Relaxed structures: Sn3Ge12Si

One point defect at a time was put into Sn3Ge12Si: Sn vacancy (site 3 of 3); F interstitial. The perfect cell has 48 atoms. Its lattice was held, and the atoms relaxed.

Sn3Ge12Si (P3m1), relaxed in r2SCAN+D3(BJ)-ATM:
{"group": "P3m1", "cell": {"a": 4.1, "c": 27.002}, "sites": [["Ge", "1a", 0, 0, 0.0346], ["Ge", "1a", 0, 0, 0.1988], ["Ge", "1a", 0, 0, 0.4535], ["Ge", "1a", 0, 0, 0.7081], ["Ge", "1a", 0, 0, 0.7987], ["Ge", "1b", "1/3", "2/3", 0.3332], ["Ge", "1b", "1/3", "2/3", 0.4243], ["Ge", "1b", "1/3", "2/3", 0.8276], ["Ge", "1b", "1/3", "2/3", 0.9195], ["Ge", "1c", "2/3", "1/3", 0.1696], ["Ge", "1c", "2/3", "1/3", 0.588], ["Ge", "1c", "2/3", "1/3", 0.679], ["Si", "1a", 0, 0, 0.9465], ["Sn", "1a", 0, 0, 0.2963], ["Sn", "1a", 0, 0, 0.5509], ["Sn", "1c", "2/3", "1/3", 0.0714]]}

A neutral Sn vacancy (site 3 of 3) in Sn3Ge12Si (P3m1), 48-atom cell, relaxed in r2SCAN:
{"group": "P31m", "cell": {"a": 7.128, "c": 27.096}, "sites": [["Ge", "1a", 0, 0, 0.0339], ["Ge", "1a", 0, 0, 0.2004], ["Ge", "1a", 0, 0, 0.4678], ["Ge", "1a", 0, 0, 0.708], ["Ge", "1a", 0, 0, 0.798], ["Ge", "2b", "1/3", "2/3", 0.0343], ["Ge", "2b", "1/3", "2/3", 0.201], ["Ge", "2b", "1/3", "2/3", 0.4564], ["Ge", "2b", "1/3", "2/3", 0.7018], ["Ge", "2b", "1/3", "2/3", 0.7939], ["Ge", "3c", 0, 0.2551, 0.5812], ["Ge", "3c", 0, 0.3245, 0.6732], ["Ge", "3c", 0, 0.3336, 0.171], ["Ge", "3c", 0, 0.6645, 0.8251], ["Ge", "3c", 0, 0.6655, 0.9177], ["Ge", "3c", 0, 0.6685, 0.3375], ["Ge", "3c", 0, 0.674, 0.4294], ["Si", "1a", 0, 0, 0.9453], ["Si", "2b", "1/3", "2/3", 0.9459], ["Sn", "1a", 0, 0, 0.2984], ["Sn", "2b", "1/3", "2/3", 0.2995], ["Sn", "2b", "1/3", "2/3", 0.555], ["Sn", "3c", 0, 0.3332, 0.0721]]}

A neutral Sn vacancy (site 3 of 3) in Sn3Ge12Si (P3m1), 48-atom cell, relaxed in PBEsol:
{"group": "P31m", "cell": {"a": 7.121, "c": 27.035}, "sites": [["Ge", "1a", 0, 0, 0.202], ["Ge", "1a", 0, 0, 0.2926], ["Ge", "1a", 0, 0, 0.526], ["Ge", "1a", 0, 0, 0.7999], ["Ge", "1a", 0, 0, 0.9668], ["Ge", "2b", "1/3", "2/3", 0.207], ["Ge", "2b", "1/3", "2/3", 0.2997], ["Ge", "2b", "1/3", "2/3", 0.5424], ["Ge", "2b", "1/3", "2/3", 0.7987], ["Ge", "2b", "1/3", "2/3", 0.9664], ["Ge", "3c", 0, 0.3227, 0.5685], ["Ge", "3c", 0, 0.33, 0.6605], ["Ge", "3c", 0, 0.3347, 0.0829], ["Ge", "3c", 0, 0.3362, 0.1759], ["Ge", "3c", 0, 0.666, 0.8287], ["Ge", "3c", 0, 0.6766, 0.3281], ["Ge", "3c", 0, 0.7538, 0.4206], ["Si", "1a", 0, 0, 0.056], ["Si", "2b", "1/3", "2/3", 0.0552], ["Sn", "1a", 0, 0, 0.7019], ["Sn", "2b", "1/3", "2/3", 0.4436], ["Sn", "2b", "1/3", "2/3", 0.6998], ["Sn", "3c", 0, 0.6668, 0.928]]}

A neutral Sn vacancy (site 3 of 3) in Sn3Ge12Si (P3m1), 48-atom cell, relaxed in r2SCAN+D3(BJ)-ATM:
{"group": "P31m", "cell": {"a": 7.102, "c": 27.002}, "sites": [["Ge", "1a", 0, 0, 0.2021], ["Ge", "1a", 0, 0, 0.2922], ["Ge", "1a", 0, 0, 0.5316], ["Ge", "1a", 0, 0, 0.7995], ["Ge", "1a", 0, 0, 0.9661], ["Ge", "2b", "1/3", "2/3", 0.2061], ["Ge", "2b", "1/3", "2/3", 0.2982], ["Ge", "2b", "1/3", "2/3", 0.5437], ["Ge", "2b", "1/3", "2/3", 0.7989], ["Ge", "2b", "1/3", "2/3", 0.9657], ["Ge", "3c", 0, 0.3255, 0.5705], ["Ge", "3c", 0, 0.3313, 0.6624], ["Ge", "3c", 0, 0.3345, 0.0824], ["Ge", "3c", 0, 0.3355, 0.1749], ["Ge", "3c", 0, 0.6664, 0.8289], ["Ge", "3c", 0, 0.675, 0.3268], ["Ge", "3c", 0, 0.7423, 0.419], ["Si", "1a", 0, 0, 0.0548], ["Si", "2b", "1/3", "2/3", 0.0542], ["Sn", "1a", 0, 0, 0.7016], ["Sn", "2b", "1/3", "2/3", 0.4452], ["Sn", "2b", "1/3", "2/3", 0.7005], ["Sn", "3c", 0, 0.6668, 0.9277]]}

A neutral F interstitial in Sn3Ge12Si (P3m1), 48-atom cell, spin-polarized, relaxed in r2SCAN:
{"group": "P31m", "cell": {"a": 7.128, "c": 27.096}, "sites": [["F", "1a", 0, 0, 0.1131], ["Ge", "1a", 0, 0, 0.3343], ["Ge", "1a", 0, 0, 0.425], ["Ge", "1a", 0, 0, 0.8276], ["Ge", "1a", 0, 0, 0.9194], ["Ge", "2b", "1/3", "2/3", 0.3338], ["Ge", "2b", "1/3", "2/3", 0.4247], ["Ge", "2b", "1/3", "2/3", 0.827], ["Ge", "2b", "1/3", "2/3", 0.9186], ["Ge", "3c", 0, 0.3319, 0.1991], ["Ge", "3c", 0, 0.3331, 0.7985], ["Ge", "3c", 0, 0.3332, 0.708], ["Ge", "3c", 0, 0.3335, 0.4538], ["Ge", "3c", 0, 0.3453, 0.0338], ["Ge", "3c", 0, 0.6643, 0.1706], ["Ge", "3c", 0, 0.6666, 0.6791], ["Ge", "3c", 0, 0.6668, 0.5883], ["Si", "3c", 0, 0.3344, 0.9462], ["Sn", "3c", 0, 0.3326, 0.2964], ["Sn", "3c", 0, 0.3335, 0.5511], ["Sn", "3c", 0, 0.6831, 0.073]]}

A neutral F interstitial in Sn3Ge12Si (P3m1), 48-atom cell, spin-polarized, relaxed in PBEsol:
{"group": "P31m", "cell": {"a": 7.121, "c": 27.035}, "sites": [["F", "1a", 0, 0, 0.8854], ["Ge", "1a", 0, 0, 0.0805], ["Ge", "1a", 0, 0, 0.1724], ["Ge", "1a", 0, 0, 0.5749], ["Ge", "1a", 0, 0, 0.6657], ["Ge", "2b", "1/3", "2/3", 0.0813], ["Ge", "2b", "1/3", "2/3", 0.173], ["Ge", "2b", "1/3", "2/3", 0.5753], ["Ge", "2b", "1/3", "2/3", 0.6663], ["Ge", "3c", 0, 0.3332, 0.4117], ["Ge", "3c", 0, 0.3333, 0.3207], ["Ge", "3c", 0, 0.3349, 0.8294], ["Ge", "3c", 0, 0.6536, 0.9663], ["Ge", "3c", 0, 0.6665, 0.5464], ["Ge", "3c", 0, 0.6668, 0.292], ["Ge", "3c", 0, 0.667, 0.2014], ["Ge", "3c", 0, 0.6677, 0.8011], ["Si", "3c", 0, 0.6658, 0.0541], ["Sn", "3c", 0, 0.3162, 0.9269], ["Sn", "3c", 0, 0.6665, 0.4491], ["Sn", "3c", 0, 0.6675, 0.7038]]}

A neutral F interstitial in Sn3Ge12Si (P3m1), 48-atom cell, spin-polarized, relaxed in r2SCAN+D3(BJ)-ATM:
{"group": "P31m", "cell": {"a": 7.102, "c": 27.002}, "sites": [["F", "1a", 0, 0, 0.8864], ["Ge", "1a", 0, 0, 0.0806], ["Ge", "1a", 0, 0, 0.1724], ["Ge", "1a", 0, 0, 0.575], ["Ge", "1a", 0, 0, 0.6656], ["Ge", "2b", "1/3", "2/3", 0.0814], ["Ge", "2b", "1/3", "2/3", 0.173], ["Ge", "2b", "1/3", "2/3", 0.5754], ["Ge", "2b", "1/3", "2/3", 0.6662], ["Ge", "3c", 0, 0.3332, 0.4117], ["Ge", "3c", 0, 0.3333, 0.3209], ["Ge", "3c", 0, 0.3358, 0.8294], ["Ge", "3c", 0, 0.655, 0.9662], ["Ge", "3c", 0, 0.6665, 0.5463], ["Ge", "3c", 0, 0.6668, 0.292], ["Ge", "3c", 0, 0.6669, 0.2016], ["Ge", "3c", 0, 0.6682, 0.801], ["Si", "3c", 0, 0.6656, 0.0538], ["Sn", "3c", 0, 0.3175, 0.927], ["Sn", "3c", 0, 0.6665, 0.449], ["Sn", "3c", 0, 0.6675, 0.7037]]}
